Relaxed structures: Sn2OF2

In Sn2OF2, every Sn atom was replaced by Ge or Pb. Each began in the structure of Sn2OF2, and the atoms and the lattice relaxed within its symmetry.

Sn2OF2 (P42/nmc), unstable to distortion according to a learned potential, relaxed in PBEsol (VASP):
{"group": "P4_2/nmc", "origin": 2, "cell": {"a": 7.815, "c": 5.517}, "sites": [["F", "8f", 0.0498, 0.5498, 0.75], ["O", "4d", 0.25, 0.25, 0.3574], ["Sn", "8g", 0.0208, 0.25, 0.57]]}

Sn2OF2 (P42/nmc), unstable to distortion according to a learned potential, relaxed in r2SCAN (VASP):
{"group": "P4_2/nmc", "origin": 2, "cell": {"a": 7.825, "c": 5.534}, "sites": [["F", "8f", 0.0515, 0.5515, 0.75], ["O", "4d", 0.25, 0.25, 0.356], ["Sn", "8g", 0.0209, 0.25, 0.5605]]}

Ge2OF2 (P42/nmc), unstable to distortion according to a learned potential, relaxed in r2SCAN (VASP) (doubtful: it relaxed to a cell whose proportions differ from the given one's by over 8%):
{"group": "P4_2/nmc", "origin": 2, "cell": {"a": 7.338, "c": 6.252}, "sites": [["F", "8f", 0.0619, 0.5619, 0.75], ["Ge", "8g", 0.0193, 0.25, 0.4733], ["O", "4d", 0.25, 0.25, 0.3659]]}

Pb2OF2 (P42/nmc), relaxed in PBEsol (VASP):
{"group": "P4_2/nmc", "origin": 2, "cell": {"a": 8.155, "c": 5.704}, "sites": [["F", "8f", 0.0384, 0.5384, 0.75], ["O", "4d", 0.25, 0.25, 0.3341], ["Pb", "8g", 0.0254, 0.25, 0.5596]]}

Pb2OF2 (P42/nmc), relaxed in r2SCAN (VASP):
{"group": "P4_2/nmc", "origin": 2, "cell": {"a": 8.128, "c": 5.684}, "sites": [["F", "8f", 0.0375, 0.5375, 0.75], ["O", "4d", 0.25, 0.25, 0.3308], ["Pb", "8g", 0.0246, 0.25, 0.5576]]}

Pb2OF2 (P42/nmc), held on the lattice of Sn2OF2, relaxed in PBEsol (VASP):
{"group": "P4_2/nmc", "origin": 2, "cell": {"a": 7.815, "c": 5.517}, "sites": [["F", "8f", 0.0499, 0.5499, 0.75], ["O", "4d", 0.25, 0.25, 0.3569], ["Pb", "8g", 0.016, 0.25, 0.5815]]}

Pb2OF2 (P42/nmc), held on the lattice of Sn2OF2, relaxed in r2SCAN (VASP):
{"group": "P4_2/nmc", "origin": 2, "cell": {"a": 7.825, "c": 5.534}, "sites": [["F", "8f", 0.0476, 0.5476, 0.75], ["O", "4d", 0.25, 0.25, 0.3504], ["Pb", "8g", 0.0164, 0.25, 0.576]]}
